Ga6AlN7 (C2/m)

This crystal was modelled from Sc6AlN7 (C2/m; itself made from ScN by substitution) by replacing Sc by Ga.

Structure relaxed by PBE in a DFT program. Also run on that structure: the hybrid HSE06+D3(BJ)-ATM. Relaxed separately: the machine-learned potential SevenNet-l3i5.

Computing times, on virtual CPUs of a shared Intel Xeon (Granite Rapids) server
Method | k-points | One run
PBE | 6×6×4 | 72 s on 1 CPU
r2SCAN+rVV10 | 6×6×4 | 76 s on 1 CPU
HSE06+D3(BJ)-ATM | 4×4×2 | 72 s on 4 CPUs
SevenNet-l3i5 | n/a | 1.2 s on 1 CPU
One run is the wall time to compute the 14-atom cell from scratch, at fixed geometry with those k-points, plus any analysis of its bands, orbitals and charges, which differs between methods.

The HSE06+D3(BJ)-ATM k-mesh misses a band edge, which was reached by a step of 0.12 eV along the PBE bands.

The crystal is monoclinic (C2/m). Its primitive cell in extended XYZ format, in Å:
14
Lattice="4.7438 -2.1197 0.0004 4.7438 2.1197 0.0004 -0.9482 0 6.6418" pbc="T T T"
N 6.691 0 5.717
N 1.848 0 0.926
N 5.693 0 2.864
N -0.017 0 4.788
N 4.744 0 0
N 8.556 0 1.854
N 2.846 0 3.778
Al 0 0 0
Ga 4.755 0 4.76
Ga 3.784 0 1.883
Ga 7.599 0 3.792
Ga 1.905 0 5.699
Ga 6.634 0 0.944
Ga 0.941 0 2.85

Property | PBE | HSE06+D3(BJ)-ATM | SevenNet-l3i5
Band gap (eV) | 0.78 | 2.02 | n/a
Formation energy (eV/atom) | −0.129 | n/a | −0.172
Volume per atom (Å³) | 9.54 | n/a | 9.57
Bulk modulus (GPa) | 216 | n/a | 217
Shear modulus (GPa) | 147 | n/a | 98
Debye temperature from elasticity (K) | 724 | n/a | 597

In PBE the gap is indirect; the valence edge is mainly N p; the conduction edge is mainly Ga s. r2SCAN+rVV10 in a DFT program disagrees on the formation energy, giving −0.433 eV/atom.

At 0 K, PBE finds no imaginary vibration at the zone centre.